Relaxed structures: Ta2Nb3Ni

In Ta2Nb3Ni, a fraction x of the Nb atoms was replaced by Mn. Every composition used one cell of 12 atoms with 6 of these sites, and the atoms and the lattice relaxed.

Ta2Nb3Ni (R-3m), relaxed in r2SCAN:
{"group": "R-3m", "cell": {"a": 5.265, "c": 12.832}, "sites": [["Nb", "9d", 0, 0.5, 0.5], ["Ni", "3a", 0, 0, 0], ["Ta", "6c", 0, 0, 0.3706]]}

Ta2Nb3Ni (R-3m), relaxed in PBEsol:
{"group": "R-3m", "cell": {"a": 5.223, "c": 12.767}, "sites": [["Nb", "9d", 0, 0.5, 0.5], ["Ni", "3a", 0, 0, 0], ["Ta", "6c", 0, 0, 0.3706]]}

Ta2Nb3Ni (R-3m), relaxed in HSE06:
{"group": "R-3m", "cell": {"a": 5.265, "c": 12.76}, "sites": [["Nb", "9d", 0, 0.5, 0.5], ["Ni", "3a", 0, 0, 0], ["Ta", "6c", 0, 0, 0.3703]]}

Ta2Nb3Ni (R-3m), relaxed in HSE12:
{"group": "R-3m", "cell": {"a": 5.275, "c": 12.7}, "sites": [["Nb", "9d", 0, 0.5, 0.5], ["Ni", "3a", 0, 0, 0], ["Ta", "6c", 0, 0, 0.3703]]}

Ta4MnNb5Ni2 (C2/m), relaxed in PBEsol:
{"group": "C2/m", "cell": {"a": 8.764, "b": 5.19, "c": 8.906, "beta": 107.92}, "sites": [["Mn", "2d", 0, 0.5, 0.5], ["Nb", "2a", 0, 0, 0], ["Nb", "4e", 0.25, 0.25, 0], ["Nb", "4f", 0.25, 0.25, 0.5], ["Ni", "4i", 0.2415, 0.5, 0.7448], ["Ta", "4i", 0.0582, 0.5, 0.2031], ["Ta", "4i", 0.0672, 0, 0.6864]]}

Ta4MnNb5Ni2 (C2/m), relaxed in HSE06:
{"group": "C2/m", "cell": {"a": 8.786, "b": 5.277, "c": 8.818, "beta": 106.64}, "sites": [["Mn", "2d", 0, 0.5, 0.5], ["Nb", "2a", 0, 0, 0], ["Nb", "4e", 0.25, 0.25, 0], ["Nb", "4f", 0.25, 0.25, 0.5], ["Ni", "4i", 0.2456, 0.5, 0.7444], ["Ta", "4i", 0.0548, 0.5, 0.2072], ["Ta", "4i", 0.0704, 0, 0.6891]]}

Ta2Mn2NbNi (C2/m), relaxed in r2SCAN:
{"group": "C2/m", "cell": {"a": 8.302, "b": 4.904, "c": 5.005, "beta": 123.37}, "sites": [["Mn", "4f", 0.25, 0.25, 0.5], ["Nb", "2c", 0, 0, 0.5], ["Ni", "2a", 0, 0, 0], ["Ta", "4i", 0.1213, 0.5, 0.8679]]}

Ta2Mn2NbNi (C2/m), relaxed in PBEsol:
{"group": "C2/m", "cell": {"a": 8.284, "b": 4.87, "c": 4.98, "beta": 123.57}, "sites": [["Mn", "4f", 0.25, 0.25, 0.5], ["Nb", "2c", 0, 0, 0.5], ["Ni", "2a", 0, 0, 0], ["Ta", "4i", 0.1219, 0.5, 0.8703]]}

Ta2Mn2NbNi (C2/m), relaxed in HSE06:
{"group": "C2/m", "cell": {"a": 8.151, "b": 4.93, "c": 5.044, "beta": 123.24}, "sites": [["Mn", "4f", 0.25, 0.25, 0.5], ["Nb", "2c", 0, 0, 0.5], ["Ni", "2a", 0, 0, 0], ["Ta", "4i", 0.1155, 0.5, 0.8552]]}

Ta2Mn2NbNi (C2/m), relaxed in HSE12:
{"group": "C2/m", "cell": {"a": 8.116, "b": 4.947, "c": 5.059, "beta": 123.35}, "sites": [["Mn", "4f", 0.25, 0.25, 0.5], ["Nb", "2c", 0, 0, 0.5], ["Ni", "2a", 0, 0, 0], ["Ta", "4i", 0.1129, 0.5, 0.8505]]}

Ta4Mn5NbNi2 (C2/m), relaxed in PBEsol:
{"group": "C2/m", "cell": {"a": 8.204, "b": 4.758, "c": 8.585, "beta": 108.27}, "sites": [["Mn", "2a", 0, 0, 0], ["Mn", "4e", 0.25, 0.25, 0], ["Mn", "4f", 0.25, 0.25, 0.5], ["Nb", "2d", 0, 0.5, 0.5], ["Ni", "4i", 0.2418, 0, 0.2438], ["Ta", "4i", 0.0613, 0, 0.6939], ["Ta", "4i", 0.0635, 0.5, 0.1763]]}

Ta4Mn5NbNi2 (C2/m), relaxed in HSE06:
{"group": "C2/m", "cell": {"a": 8.085, "b": 4.772, "c": 8.708, "beta": 106.93}, "sites": [["Mn", "2a", 0, 0, 0], ["Mn", "4e", 0.25, 0.25, 0], ["Mn", "4f", 0.25, 0.25, 0.5], ["Nb", "2d", 0, 0.5, 0.5], ["Ni", "4i", 0.2458, 0, 0.246], ["Ta", "4i", 0.0554, 0, 0.6849], ["Ta", "4i", 0.0676, 0.5, 0.1708]]}

Ta2Mn3Ni (R-3m), relaxed in r2SCAN:
{"group": "R-3m", "cell": {"a": 4.677, "c": 12.119}, "sites": [["Mn", "9d", 0, 0.5, 0.5], ["Ni", "3a", 0, 0, 0], ["Ta", "6c", 0, 0, 0.379]]}

Ta2Mn3Ni (R-3m), relaxed in PBEsol:
{"group": "R-3m", "cell": {"a": 4.668, "c": 12.006}, "sites": [["Mn", "9d", 0, 0.5, 0.5], ["Ni", "3a", 0, 0, 0], ["Ta", "6c", 0, 0, 0.378]]}

Ta2Mn3Ni (R-3m), relaxed in HSE06:
{"group": "R-3m", "cell": {"a": 4.618, "c": 12.393}, "sites": [["Mn", "9d", 0, 0.5, 0.5], ["Ni", "3a", 0, 0, 0], ["Ta", "6c", 0, 0, 0.3838]]}

Ta2Mn3Ni (R-3m), relaxed in HSE12:
{"group": "R-3m", "cell": {"a": 4.593, "c": 12.598}, "sites": [["Mn", "9d", 0, 0.5, 0.5], ["Ni", "3a", 0, 0, 0], ["Ta", "6c", 0, 0, 0.3866]]}
